Hf2V2C3 (C2/m)

The starting structure is a calculated one, made by putting other elements into a structure from the Materials Project or the Crystallography Open Database and relaxing it with the learned potential PET-OMat.

Method
The geometry is from PBEsol (our DFT code, 420 eV cutoff) under symmetry constraints. Single-point runs followed with the hybrid HSE06 (our DFT code) and the hybrid HISS (our DFT code). Values from the machine-learned potential SevenNet-l3i5 follow a separate relaxation.

Computing times, on virtual CPUs of a shared AMD EPYC server
Method | k-points | One run
PBEsol (our DFT code) | 12×12×7 | 88 s on 1 CPU
r2SCAN (VASP) | 12×12×7 | not given
HSE06 (our DFT code) | 11×11×7 | 66 s on 8 CPUs
HISS (our DFT code) | 11×11×7 | 63 s on 8 CPUs
SevenNet-l3i5 | n/a | under 1 s on 1 CPU
PBEsol+DMFT (w2dynamics) | 12×8×12 | not given
One run is the wall time to compute the 7-atom cell from scratch, at fixed geometry with those k-points, plus any analysis of its bands, orbitals and charges, which differs between methods. DMFT's k-points and times are for primitive cells, which can have fewer atoms, and one run covers its bands and all the iterations of its loop.

The formation energy's elemental references include diamond-cubic C. HSE06 tends to make a metal's bands too wide and its moments too large, so a GGA is often nearer to measurement. HISS tends to make a metal's bands too wide and its moments too large, so a GGA is often nearer to measurement. HISS is a doubly range-separated hybrid on PBE, with exact exchange only at middle range. The density of states is a broadened average over interpolated bands, and can be 20% or more from the value at the Fermi level itself.

Properties
Property | Method and value
Formation energy (eV/atom) | PBEsol gives −0.802, SevenNet-l3i5 gives −0.750
Volume per atom (Å³) | PBEsol gives 11.84, SevenNet-l3i5 gives 12.13
Bulk modulus (GPa) | PBEsol gives 216, SevenNet-l3i5 gives 210
Density of states at E_F (states/eV per atom) | PBEsol gives 0.40, HSE06 gives 0.27, HISS gives 0.25
Shear modulus (GPa) | PBEsol gives 151, SevenNet-l3i5 gives 102
Debye temperature from elasticity (K) | PBEsol gives 563, SevenNet-l3i5 gives 468

It has no band gap in PBEsol, and the states at the Fermi level are mainly V d. It has none in HSE06 or HISS either. Dynamical mean-field theory (PBEsol+DMFT in w2dynamics; U = 4.9 eV and J = 0.64 eV on V d) describes the paramagnet at 600 K. Such results depend on U and J. The paramagnet is a Fermi liquid. It has a mass enhancement of 1.1 and no large unscreened d moment.

Stability
At 0 K, PBEsol finds no imaginary vibration at the zone centre.

Structure
data_Hf2V2C3
_symmetry_space_group_name_H-M 'C2/m'
_symmetry_Int_Tables_number 12
_cell_length_a 10.631
_cell_length_b 3.13
_cell_length_c 5.223
_cell_angle_alpha 90
_cell_angle_beta 107.5
_cell_angle_gamma 90
loop_
_atom_site_label
_atom_site_fract_x
_atom_site_fract_y
_atom_site_fract_z
C1 0 0 0
C2 0.2478 0 0.7396
V1 0.1494 0 0.3437
Hf1 0.3868 0 0.1573